Relaxed structures: W3NbS7Se

Biaxial strain was applied to W3NbS7Se in the (0001) plane. Positive strain is tensile. The atoms and the rest of the lattice relaxed, so that the only stress is the imposed one.

W3NbS7Se (P3m1), relaxed in r2SCAN+D3(BJ) (VASP):
{"group": "P3m1", "cell": {"a": 3.223, "c": 24.786}, "sites": [["Nb", "1a", 0, 0, 0.6264], ["S", "1a", 0, 0, 0.4413], ["S", "1a", 0, 0, 0.8119], ["S", "1a", 0, 0, 0.9363], ["S", "1c", "2/3", "1/3", 0.0599], ["S", "1c", "2/3", "1/3", 0.1843], ["S", "1c", "2/3", "1/3", 0.5625], ["S", "1c", "2/3", "1/3", 0.6905], ["Se", "1a", 0, 0, 0.311], ["W", "1a", 0, 0, 0.1221], ["W", "1c", "2/3", "1/3", 0.3797], ["W", "1c", "2/3", "1/3", 0.8741]]}

W3NbS7Se (P3m1), -1% biaxial strain in the (0001) plane, relaxed in r2SCAN+D3(BJ) (VASP):
{"group": "P3m1", "cell": {"a": 3.191, "c": 24.872}, "sites": [["Nb", "1a", 0, 0, 0.6264], ["S", "1a", 0, 0, 0.4417], ["S", "1a", 0, 0, 0.8116], ["S", "1a", 0, 0, 0.9364], ["S", "1c", "2/3", "1/3", 0.0596], ["S", "1c", "2/3", "1/3", 0.1845], ["S", "1c", "2/3", "1/3", 0.5622], ["S", "1c", "2/3", "1/3", 0.6907], ["Se", "1a", 0, 0, 0.3108], ["W", "1a", 0, 0, 0.1221], ["W", "1c", "2/3", "1/3", 0.3798], ["W", "1c", "2/3", "1/3", 0.874]]}

W3NbS7Se (P3m1), -1% biaxial strain in the (0001) plane, relaxed in PBE+D3(BJ) (VASP):
{"group": "P3m1", "cell": {"a": 3.172, "c": 24.329}, "sites": [["Nb", "1a", 0, 0, 0.6264], ["S", "1a", 0, 0, 0.4438], ["S", "1a", 0, 0, 0.8095], ["S", "1a", 0, 0, 0.9383], ["S", "1c", "2/3", "1/3", 0.0578], ["S", "1c", "2/3", "1/3", 0.1867], ["S", "1c", "2/3", "1/3", 0.5602], ["S", "1c", "2/3", "1/3", 0.6927], ["Se", "1a", 0, 0, 0.3085], ["W", "1a", 0, 0, 0.1222], ["W", "1c", "2/3", "1/3", 0.38], ["W", "1c", "2/3", "1/3", 0.8739]]}

W3NbS7Se (P3m1), +1% biaxial strain in the (0001) plane, relaxed in r2SCAN+D3(BJ) (VASP):
{"group": "P3m1", "cell": {"a": 3.255, "c": 24.703}, "sites": [["Nb", "1a", 0, 0, 0.6265], ["S", "1a", 0, 0, 0.441], ["S", "1a", 0, 0, 0.8121], ["S", "1a", 0, 0, 0.9361], ["S", "1c", "2/3", "1/3", 0.0601], ["S", "1c", "2/3", "1/3", 0.1841], ["S", "1c", "2/3", "1/3", 0.5627], ["S", "1c", "2/3", "1/3", 0.6903], ["Se", "1a", 0, 0, 0.3112], ["W", "1a", 0, 0, 0.1221], ["W", "1c", "2/3", "1/3", 0.3797], ["W", "1c", "2/3", "1/3", 0.8741]]}

W3NbS7Se (P3m1), +1% biaxial strain in the (0001) plane, relaxed in PBE+D3(BJ) (VASP):
{"group": "P3m1", "cell": {"a": 3.236, "c": 24.185}, "sites": [["Nb", "1a", 0, 0, 0.6264], ["S", "1a", 0, 0, 0.4431], ["S", "1a", 0, 0, 0.8101], ["S", "1a", 0, 0, 0.9379], ["S", "1c", "2/3", "1/3", 0.0583], ["S", "1c", "2/3", "1/3", 0.1862], ["S", "1c", "2/3", "1/3", 0.5609], ["S", "1c", "2/3", "1/3", 0.6921], ["Se", "1a", 0, 0, 0.309], ["W", "1a", 0, 0, 0.1223], ["W", "1c", "2/3", "1/3", 0.3799], ["W", "1c", "2/3", "1/3", 0.874]]}

W3NbS7Se (P3m1), +2% biaxial strain in the (0001) plane, relaxed in r2SCAN+D3(BJ) (VASP):
{"group": "P3m1", "cell": {"a": 3.288, "c": 24.622}, "sites": [["Nb", "1a", 0, 0, 0.6264], ["S", "1a", 0, 0, 0.4408], ["S", "1a", 0, 0, 0.8123], ["S", "1a", 0, 0, 0.9359], ["S", "1c", "2/3", "1/3", 0.0603], ["S", "1c", "2/3", "1/3", 0.184], ["S", "1c", "2/3", "1/3", 0.5629], ["S", "1c", "2/3", "1/3", 0.69], ["Se", "1a", 0, 0, 0.3114], ["W", "1a", 0, 0, 0.1221], ["W", "1c", "2/3", "1/3", 0.3797], ["W", "1c", "2/3", "1/3", 0.8741]]}

W3NbS7Se (P3m1), +2% biaxial strain in the (0001) plane, relaxed in PBE+D3(BJ) (VASP):
{"group": "P3m1", "cell": {"a": 3.268, "c": 24.114}, "sites": [["Nb", "1a", 0, 0, 0.6264], ["S", "1a", 0, 0, 0.4427], ["S", "1a", 0, 0, 0.8104], ["S", "1a", 0, 0, 0.9376], ["S", "1c", "2/3", "1/3", 0.0586], ["S", "1c", "2/3", "1/3", 0.186], ["S", "1c", "2/3", "1/3", 0.5611], ["S", "1c", "2/3", "1/3", 0.6918], ["Se", "1a", 0, 0, 0.3092], ["W", "1a", 0, 0, 0.1223], ["W", "1c", "2/3", "1/3", 0.3798], ["W", "1c", "2/3", "1/3", 0.874]]}

W3NbS7Se (P3m1), +2% biaxial strain in the (0001) plane, other dimensions held, relaxed in r2SCAN+D3(BJ) (VASP):
{"group": "P3m1", "cell": {"a": 3.288, "c": 24.784}, "sites": [["Nb", "1a", 0, 0, 0.6264], ["S", "1a", 0, 0, 0.4404], ["S", "1a", 0, 0, 0.8127], ["S", "1a", 0, 0, 0.9355], ["S", "1c", "2/3", "1/3", 0.0607], ["S", "1c", "2/3", "1/3", 0.1836], ["S", "1c", "2/3", "1/3", 0.5633], ["S", "1c", "2/3", "1/3", 0.6896], ["Se", "1a", 0, 0, 0.3119], ["W", "1a", 0, 0, 0.1221], ["W", "1c", "2/3", "1/3", 0.3797], ["W", "1c", "2/3", "1/3", 0.8741]]}

W3NbS7Se (P3m1), +2% biaxial strain in the (0001) plane, other dimensions held, relaxed in PBE+D3(BJ) (VASP):
{"group": "P3m1", "cell": {"a": 3.268, "c": 24.255}, "sites": [["Nb", "1a", 0, 0, 0.6264], ["S", "1a", 0, 0, 0.4425], ["S", "1a", 0, 0, 0.8106], ["S", "1a", 0, 0, 0.9372], ["S", "1c", "2/3", "1/3", 0.059], ["S", "1c", "2/3", "1/3", 0.1857], ["S", "1c", "2/3", "1/3", 0.5614], ["S", "1c", "2/3", "1/3", 0.6914], ["Se", "1a", 0, 0, 0.3097], ["W", "1a", 0, 0, 0.1223], ["W", "1c", "2/3", "1/3", 0.3799], ["W", "1c", "2/3", "1/3", 0.8739]]}
